Relaxed structures: PdSe2

Films of PdSe2 with (100) faces were cut to different thicknesses. Each has the bulk's composition, and bare surfaces. The in-plane lattice was held at the bulk's, and all atoms relaxed.

The (100) surface of PdSe2 (Pa-3), 6.2 Å film, relaxed in PBEsol (Quantum ESPRESSO):
12
Lattice="6.1553 0 0 0 6.1554 0 0 0 17.5085" pbc="T T F"
Se 2.314 3.847 6.441
Se 5.391 5.386 6.441
Pd 0.025 3.113 7.183
Pd 3.102 6.12 7.183
Se 0.739 0.711 7.658
Se 3.817 2.366 7.658
Se 0.739 3.789 9.851
Se 3.817 5.444 9.851
Pd 0.025 0.035 10.325
Pd 3.102 3.042 10.325
Se 2.314 0.769 11.068
Se 5.391 2.308 11.068

The (100) surface of PdSe2 (Pa-3), 9.3 Å film, relaxed in PBEsol (Quantum ESPRESSO):
18
Lattice="6.1553 0 0 0 6.1554 0 0 0 20.6005" pbc="T T F"
Se 2.196 3.825 6.448
Se 5.274 5.408 6.448
Pd 6.049 3.121 7.213
Pd 2.971 6.112 7.213
Se 0.589 0.69 7.722
Se 3.667 2.388 7.722
Se 0.702 3.787 9.646
Se 3.78 5.446 9.646
Pd 0 0 10.3
Pd 3.078 3.078 10.3
Se 2.376 0.709 10.955
Se 5.453 2.368 10.955
Se 2.489 3.767 12.879
Se 5.566 5.466 12.879
Pd 3.184 0.044 13.387
Pd 0.106 3.034 13.387
Se 0.881 0.747 14.153
Se 3.959 2.33 14.153

The (100) surface of PdSe2 (Pa-3), 12.4 Å film, relaxed in PBEsol (Quantum ESPRESSO):
24
Lattice="6.1553 0 0 0 6.1554 0 0 0 23.6924" pbc="T T F"
Se 2.247 3.835 6.428
Se 5.325 5.398 6.428
Pd 6.102 3.127 7.206
Pd 3.024 6.106 7.206
Se 0.651 0.698 7.691
Se 3.729 2.38 7.691
Se 0.774 3.767 9.631
Se 3.852 5.467 9.631
Pd 0.086 0.009 10.258
Pd 3.163 3.069 10.258
Se 2.451 0.703 10.993
Se 5.529 2.375 10.993
Se 2.451 3.781 12.699
Se 5.529 5.452 12.699
Pd 0.086 3.087 13.434
Pd 3.163 6.147 13.434
Se 0.774 0.689 14.061
Se 3.852 2.389 14.061
Se 0.651 3.776 16.001
Se 3.729 5.457 16.001
Pd 6.102 0.049 16.486
Pd 3.024 3.028 16.486
Se 2.247 0.757 17.265
Se 5.325 2.32 17.265
